Computed properties of BaSr3Li3AgAs4 (Cm)

This crystal was built from BaAgP (P63/mmc) by replacing 75% of the Ag by Li in an ordered pattern, then replacing P by As, then replacing 75% of the Ba by Sr in an ordered pattern.

How was it computed?
PBEsol: plane-wave DFT (our DFT code), gave the structure
HSE06: hybrid DFT (VASP), at the PBEsol geometry
RS-DDH+SOC: dielectric-dependent hybrid DFT (our DFT code), at the PBEsol geometry

Computing times, on virtual CPUs of a shared AMD EPYC server
Method | k-points | One run
PBEsol (our DFT code) | 6×6×6 | 3.2 min on 1 CPU
r2SCAN (our DFT code) | 6×6×6 | 2.4 min on 1 CPU
MS1 (VASP) | 6×6×6 | not given
HSE06 (VASP) | 3×3×3 | not given
RS-DDH+SOC (our DFT code) | 3×3×3 | 2.8 min on 6 CPUs
One run is the wall time to compute the 12-atom cell from scratch, at fixed geometry with those k-points, plus any analysis of its bands, orbitals and charges, which differs between methods. One run of RS-DDH+SOC (our DFT code) leaves out the run for its permittivity.

RS-DDH is a range-separated dielectric-dependent hybrid on PBE, with a quarter of exact exchange within the Thomas-Fermi range and a share 1/ε∞ beyond it. By the cell's electronic permittivity in r2SCAN, 1/ε∞ is 11.8%.

Where are the atoms?
{"space_group": "Cm (No. 8)", "abc_angstrom": [18.257, 4.495, 7.767], "angles": [90, 115.11, 90], "sites": [["As", "2a", 0.3707, 0, 0.0458], ["As", "2a", 0.8723, 0, 0.5287], ["As", "2a", 0.6311, 0, 0.962], ["As", "2a", 0.1258, 0, 0.4628], ["Li", "2a", 0.1333, 0, 0.7996], ["Li", "2a", 0.6286, 0, 0.2973], ["Li", "2a", 0.8685, 0, 0.1991], ["Ag", "2a", 0.3695, 0, 0.7024], ["Ba", "2a", 0.9995, 0, 0.9971], ["Sr", "2a", 0.5016, 0, 0.5056], ["Sr", "2a", 0.2489, 0, 0.2504], ["Sr", "2a", 0.7502, 0, 0.7492]]}

What does the calculation predict?
Property | Method and value
Band gap (eV) | PBEsol gives 0.69, HSE06 gives 1.40, RS-DDH+SOC gives 1.29
Formation energy (eV/atom) | PBEsol gives −0.970
Volume per atom (Å³) | PBEsol gives 24.05
Bulk modulus (GPa) | PBEsol gives 45

In PBEsol the gap is indirect; the valence edge is mainly As p.

What is known of its stability?
At 0 K, PBEsol finds no imaginary vibration at the zone centre. Its PBEsol energy of mixing from Ba4Li3AgAs4 and Sr4Li3AgAs4 in the Imm2 structure is +4 meV/atom.